Relaxed structures: CoPt2Cu

Films of CoPt2Cu with (100) faces were cut to different thicknesses. Each has the bulk's composition, and bare surfaces. Indices refer to the conventional cell of the ordered crystal (I4/mmm). On the tetragonal axes of the simpler crystal in which Co and Cu aren't told apart, (100) is of the type {110}. The in-plane lattice was held at the bulk's, and all atoms relaxed.

CoPt2Cu (I4/mmm), spin-polarized, relaxed in PBEsol (VASP):
{"group": "I4/mmm", "cell": {"a": 3.813, "c": 7.22}, "sites": [["Co", "2a", 0, 0, 0], ["Cu", "2b", 0, 0, 0.5], ["Pt", "4d", 0, 0.5, 0.25]]}

The (100) surface of CoPt2Cu (I4/mmm), 3.8 Å film, spin-polarized, relaxed in r2SCAN (VASP):
8
Lattice="7.2402 0 0 0 3.8564 0 0 0 14.9086" pbc="T T F"
Cu 0 1.928 6.347
Pt 1.968 0 6.537
Pt 5.272 0 6.537
Co 3.62 1.928 6.69
Co 0 0 8.219
Pt 1.652 1.928 8.372
Pt 5.588 1.928 8.372
Cu 3.62 0 8.561

The (100) surface of CoPt2Cu (I4/mmm), 3.8 Å film, spin-polarized, relaxed in PBEsol (VASP):
8
Lattice="7.2197 0 0 0 3.8126 0 0 0 14.9086" pbc="T T F"
Cu 0 1.906 6.27
Pt 2.076 0 6.562
Pt 5.144 0 6.562
Co 3.61 1.906 6.919
Co 0 0 7.99
Pt 1.534 1.906 8.346
Pt 5.686 1.906 8.346
Cu 3.61 0 8.639

The (100) surface of CoPt2Cu (I4/mmm), 5.7 Å film, spin-polarized, relaxed in r2SCAN (VASP):
12
Lattice="7.2402 0 0 0 3.8564 0 0 0 16.8172" pbc="T T F"
Cu 0 1.928 6.437
Pt 1.817 0 6.514
Pt 5.423 0 6.514
Co 3.62 1.928 6.544
Co 0 0 8.409
Cu 3.62 0 8.409
Pt 1.789 1.928 8.409
Pt 5.451 1.928 8.409
Pt 1.817 0 10.303
Pt 5.423 0 10.303
Co 3.62 1.928 10.273
Cu 0 1.928 10.38

The (100) surface of CoPt2Cu (I4/mmm), 5.7 Å film, spin-polarized, relaxed in PBEsol (VASP):
12
Lattice="7.2197 0 0 0 3.8126 0 0 0 16.8172" pbc="T T F"
Pt 1.864 0 6.537
Pt 5.356 0 6.537
Cu 0 1.906 6.493
Co 3.61 1.906 6.59
Co 0 0 8.409
Cu 3.61 0 8.409
Pt 1.765 1.906 8.409
Pt 5.454 1.906 8.409
Co 3.61 1.906 10.227
Pt 1.864 0 10.28
Pt 5.356 0 10.28
Cu 0 1.906 10.324

The (100) surface of CoPt2Cu (I4/mmm), 7.6 Å film, spin-polarized, relaxed in r2SCAN (VASP):
16
Lattice="7.2402 0 0 0 3.8564 0 0 0 18.7257" pbc="T T F"
Cu 0 1.928 6.441
Pt 1.836 0 6.5
Pt 5.404 0 6.5
Co 3.62 1.928 6.512
Co 0 0 8.339
Cu 3.62 0 8.402
Pt 1.812 1.928 8.397
Pt 5.429 1.928 8.397
Pt 1.809 0 10.328
Pt 5.432 0 10.328
Cu 0 1.928 10.323
Co 3.62 1.928 10.386
Co 0 0 12.213
Pt 1.784 1.928 12.226
Pt 5.456 1.928 12.226
Cu 3.62 0 12.285

The (100) surface of CoPt2Cu (I4/mmm), 7.6 Å film, spin-polarized, relaxed in PBEsol (VASP):
16
Lattice="7.2197 0 0 0 3.8126 0 0 0 18.7257" pbc="T T F"
Pt 1.894 0 6.536
Pt 5.326 0 6.536
Cu 0 1.906 6.507
Co 3.61 1.906 6.61
Co 0 0 8.316
Pt 1.796 1.906 8.408
Pt 5.424 1.906 8.408
Cu 3.61 0 8.459
Pt 1.814 0 10.317
Pt 5.406 0 10.317
Cu 0 1.906 10.267
Co 3.61 1.906 10.41
Co 0 0 12.116
Cu 3.61 0 12.219
Pt 1.716 1.906 12.189
Pt 5.504 1.906 12.189
